Crystal record: Pb3STe2 (Cmcm)

Pb3STe2 was built from Pb3SeTe2 (I4/mmm; itself made from PbTe by substitution) by replacing Se by S, then rearranging the S and Te atoms into a pattern of space group Cmcm.

PBEsol: plane-wave DFT, gave the structure
PBEsol0: hybrid DFT, at the PBEsol geometry
PET-OMat-S: machine-learned potential, relaxed for itself
r2SCAN+rVV10: meta-GGA DFT, at the PBEsol geometry

Computing times, on virtual CPUs of a shared Intel Xeon (Granite Rapids) server
Method | k-points | One run
PBEsol | 4×4×4 | 2.9 min on 1 CPU
r2SCAN+rVV10 | 4×4×4 | 3.8 min on 2 CPUs
PBEsol0 | 2×2×2 | 12 min on 1 CPU
PET-OMat-S | n/a | under 1 s on 1 CPU
One run is the wall time to compute the 12-atom cell from scratch, at fixed geometry with those k-points, plus any analysis of its bands, orbitals and charges, which differs between methods.

A machine-learned potential finds that this structure, once disturbed, distorts and gains at least 14 meV per atom. Spin-orbit coupling is left out of the properties listed below, though the crystal holds Pb and Te. The formation energy's elemental references include the S8 molecule.

data_Pb3STe2
_symmetry_space_group_name_H-M 'Cmcm'
_symmetry_Int_Tables_number 63
_cell_length_a 6.296
_cell_length_b 18.723
_cell_length_c 6.306
_cell_angle_alpha 90
_cell_angle_beta 90
_cell_angle_gamma 90
loop_
_atom_site_label
_atom_site_fract_x
_atom_site_fract_y
_atom_site_fract_z
Te1 0 0.2471 0.75
S1 0 0.0793 0.25
Te2 0 0.4104 0.25
Pb1 0 0.233 0.25
Pb2 0 0.0745 0.75
Pb3 0 0.5813 0.25

Method | Band gap (eV) | Formation energy (eV/atom) | Volume per atom (Å³)
PBEsol | 0.23 | −0.388 | 30.97
PBEsol0 | 1.26 | n/a | n/a
PET-OMat-S | n/a | −0.424 | 32.78
r2SCAN+rVV10 | 0.49 | n/a | n/a

The PBEsol gap is so narrow that the bands may be crossed or inverted.

At 0 K, PET-OMat-S finds it unstable, with imaginary vibration at the zone centre (down to 73i cm⁻¹).